Computed properties of SrMgTe4 (P21/c)

This crystal was modelled from CaMgTe4 (P21/c; itself made from MgO2 by substitution) by replacing Ca by Sr.

PBE: plane-wave DFT (VASP), gave the structure
PBE0@PBE: hybrid DFT (GPAW), at the PBE geometry
PET-OMAD-S: machine-learned potential, relaxed for itself

Computing times, on virtual CPUs of a shared server
Method | k-points | One run
PBE (VASP) | 3×3×3 | not given
PBE0@PBE (GPAW) | 2×2×2 | 94 s on 4 CPUs
PET-OMAD-S | n/a | under 1 s on 1 CPU
One run is the wall time to compute the 12-atom cell from scratch, at fixed geometry with those k-points, plus any analysis of its bands, orbitals and charges, which differs between methods.

Spin-orbit coupling is left out of the properties listed below, though the crystal holds Te.

Band gap (eV): PBE gives 1.37, PBE0@PBE gives 2.70
Formation energy (eV/atom): PBE gives −0.804, PET-OMAD-S gives −0.791
Volume per atom (Å³): PBE gives 34.99, PET-OMAD-S gives 33.05
Bulk modulus (GPa): PBE gives 31, PET-OMAD-S gives 33
Shear modulus (GPa): PBE gives 12, PET-OMAD-S gives 12
Highest TO phonon at Γ (cm⁻¹): PBE gives 208, PET-OMAD-S gives 232

In PBE the gap is indirect; the valence edge is mainly Te p; the conduction edge is mainly Te p.

At 0 K, PBE finds no imaginary vibration at the zone centre.

The crystal is monoclinic (P21/c). Its primitive cell in extended XYZ format, in Å:
12
Lattice="7.6276 0 -0.2957 0 7.3887 0 -0.2978 0 7.4625" pbc="T T T"
Mg -0.149 3.694 3.731
Mg 0 0 0
Sr 3.814 3.694 -0.148
Sr 3.665 0 3.583
Te 0.478 6.469 2.866
Te 7.001 2.774 0.569
Te 2.452 0.582 6.589
Te 4.729 4.276 4.309
Te 2.601 3.112 2.858
Te 4.878 6.807 0.577
Te 0.329 4.614 6.598
Te 6.852 0.92 4.3

Sr has 6 Te at 3.29 to 3.39 Å; Mg has 6 Te at 2.94 to 3.05 Å.